Relaxed structures: CdSiN2

In CdSiN2, one Cd atom in 7 was replaced by Cu or Ag. All runs used one cell of 28 atoms, in which the atoms and the lattice relaxed.

Cu substituting for Cd in CdSiN2 (R3m), 1 in 7, spin-polarized, relaxed in PBE (VASP):
{"group": "R3", "cell": {"a": 8.297, "c": 17.437}, "sites": [["Cd", "9b", 0.0541, 0.8103, 0.601], ["Cd", "9b", 0.1439, 0.4259, 0.9341], ["Cu", "3a", 0, 0, 0.8947], ["N", "3a", 0, 0, 0.0696], ["N", "3a", 0, 0, 0.533], ["N", "9b", 0.0491, 0.8096, 0.7332], ["N", "9b", 0.0505, 0.8085, 0.1991], ["N", "9b", 0.1427, 0.4286, 0.0673], ["N", "9b", 0.1439, 0.4323, 0.5302], ["Si", "3a", 0, 0, 0.4387], ["Si", "9b", 0.0466, 0.8141, 0.1048], ["Si", "9b", 0.1422, 0.4269, 0.4351]]}

Ag substituting for Cd in CdSiN2 (R3m), 1 in 7, spin-polarized, relaxed in PBE (VASP):
{"group": "R3", "cell": {"a": 8.278, "c": 17.508}, "sites": [["Ag", "3a", 0, 0, 0.0585], ["Cd", "9b", 0.055, 0.2442, 0.7348], ["Cd", "9b", 0.1439, 0.7226, 0.0683], ["N", "3a", 0, 0, 0.4692], ["N", "3a", 0, 0, 0.9303], ["N", "9b", 0.0438, 0.2284, 0.1385], ["N", "9b", 0.0465, 0.2373, 0.601], ["N", "9b", 0.1423, 0.7148, 0.9355], ["N", "9b", 0.1452, 0.7208, 0.4693], ["Si", "3a", 0, 0, 0.5635], ["Si", "9b", 0.0473, 0.2361, 0.2322], ["Si", "9b", 0.1448, 0.7155, 0.5633]]}
